Relaxed structures: AcH2

One point defect at a time was put into AcH2: H vacancy; Ac vacancy. The perfect cell has 48 atoms. Its lattice was held, and the atoms relaxed.

AcH2 (Fm-3m), relaxed in r2SCAN+D3(BJ):
{"group": "Fm-3m", "cell": {"a": 5.838}, "sites": [["Ac", "4a", 0, 0, 0], ["H", "8c", 0.25, 0.25, 0.25]]}

A neutral H vacancy in AcH2 (Fm-3m), 48-atom cell, relaxed in r2SCAN:
{"group": "I-43m", "cell": {"a": 11.838}, "sites": [["Ac", "8c", 0.1266, 0.1266, 0.8734], ["Ac", "24g", 0.1248, 0.1248, 0.3744], ["H", "6b", 0, 0, 0.5], ["H", "8c", 0.2489, 0.2489, 0.2489], ["H", "12d", 0, 0.25, 0.5], ["H", "12e", 0, 0, 0.2515], ["H", "24g", 0.0006, 0.2506, 0.7494]]}

A neutral H vacancy in AcH2 (Fm-3m), 48-atom cell, relaxed in PBEsol:
{"group": "I-43m", "cell": {"a": 11.683}, "sites": [["Ac", "8c", 0.1266, 0.1266, 0.8734], ["Ac", "24g", 0.1249, 0.1249, 0.3746], ["H", "6b", 0, 0, 0.5], ["H", "8c", 0.2493, 0.2493, 0.2493], ["H", "12d", 0, 0.25, 0.5], ["H", "12e", 0, 0, 0.2503], ["H", "24g", 0.0004, 0.2505, 0.7495]]}

A neutral H vacancy in AcH2 (Fm-3m), 48-atom cell, relaxed in r2SCAN+D3(BJ):
{"group": "I-43m", "cell": {"a": 11.675}, "sites": [["Ac", "8c", 0.1262, 0.1262, 0.8738], ["Ac", "24g", 0.1249, 0.1249, 0.3745], ["H", "6b", 0, 0, 0.5], ["H", "8c", 0.2492, 0.2492, 0.2492], ["H", "12d", 0, 0.25, 0.5], ["H", "12e", 0, 0, 0.251], ["H", "24g", 0.0005, 0.2506, 0.7494]]}

A neutral Ac vacancy in AcH2 (Fm-3m), 48-atom cell, relaxed in r2SCAN:
{"group": "Im-3m", "cell": {"a": 11.838}, "sites": [["Ac", "6b", 0, 0, 0.5], ["Ac", "24h", 0, 0.2497, 0.2497], ["H", "16f", 0.1407, 0.1407, 0.1407], ["H", "48k", 0.1237, 0.1237, 0.3736]]}

A neutral Ac vacancy in AcH2 (Fm-3m), 48-atom cell, relaxed in PBEsol:
{"group": "Im-3m", "cell": {"a": 11.683}, "sites": [["Ac", "6b", 0, 0, 0.5], ["Ac", "24h", 0, 0.2495, 0.2495], ["H", "16f", 0.1402, 0.1402, 0.1402], ["H", "48k", 0.1238, 0.1238, 0.3741]]}

A neutral Ac vacancy in AcH2 (Fm-3m), 48-atom cell, relaxed in r2SCAN+D3(BJ):
{"group": "Im-3m", "cell": {"a": 11.675}, "sites": [["Ac", "6b", 0, 0, 0.5], ["Ac", "24h", 0, 0.2492, 0.2492], ["H", "16f", 0.1378, 0.1378, 0.1378], ["H", "48k", 0.1239, 0.1239, 0.3738]]}
